Computed properties of Sc2Pt3Pd3 (Pmmm)

The starting structure is a calculated one from the Alexandria database (agm003329419).

We optimised the atoms and lattice with plane-wave r2SCAN in VASP, keeping the symmetry. For comparison we relaxed it with PBEsol (VASP), the machine-learned potential SevenNet-l3i5 and LAK (VASP).

Computing times, on virtual CPUs of a shared Intel Xeon server
Method | k-points | One run
r2SCAN (VASP) | 10×10×5 | 3.7 min on 4 CPUs
PBEsol (VASP) | 10×10×5 | 3.9 min on 2 CPUs
LAK (VASP) | 10×10×5 | 2.7 min on 8 CPUs
TM (VASP) | 10×10×5 | 1.7 min on 12 CPUs
SevenNet-l3i5 | n/a | under 1 s on 1 CPU
One run is the wall time to compute the 8-atom cell from scratch, at fixed geometry with those k-points, plus any analysis of its bands, orbitals and charges, which differs between methods.

Optical values are for the mean permittivity over polarisations, from direct transitions, broadened by 0.1 eV or more, and lack excitons, local fields and phonons. They have a k-mesh of their own (14×14×8), which can leave them a few per cent off. Free electrons have Gaussian fillings of 0.2 eV here, and an assumed damping of 0.1 eV. In tests on known metals, the reflectance of orange or red light was typically 5 points off, but up to 30 in coloured ones such as copper and gold. In tests on known crystals, the index and extinction at 193 nm were typically 0.1 off, and at times 0.6. The density of states is a broadened average over interpolated bands, and can be 20% or more from the value at the Fermi level itself.

The crystal is orthorhombic (Pmmm). Its primitive cell in extended XYZ format, in Å:
8
Lattice="3.9861 0 0 0 3.9631 0 0 0 7.9969" pbc="T T T"
Sc 0 0 2.004
Sc 0 0 5.993
Pd 0 1.982 0
Pd 1.993 1.982 1.991
Pd 1.993 1.982 6.006
Pt 1.993 0 0
Pt 1.993 0 3.998
Pt 0 1.982 3.998

At 0 K, SevenNet-l3i5 finds no imaginary vibration in a supercell of 32 atoms.

Formation energy (eV/atom): r2SCAN gives −1.005, PBEsol gives −0.959, SevenNet-l3i5 gives −0.971
Volume per atom (Å³): r2SCAN gives 15.79, PBEsol gives 15.38, SevenNet-l3i5 gives 16.12, LAK gives 16.62
Reflectance at 589 nm (%): r2SCAN gives 59.1, PBEsol gives 60.5
Refractive index at 589 nm: r2SCAN gives 5.42, PBEsol gives 5.49
Extinction coefficient at 193 nm: r2SCAN gives 2.00, PBEsol gives 2.01
Bulk modulus (GPa): SevenNet-l3i5 gives 167
Density of states at E_F (states/eV per atom): r2SCAN gives 0.75, PBEsol gives 0.81, LAK gives 0.74

It has no band gap in r2SCAN, and the states at the Fermi level are mainly Pd d and Pt d.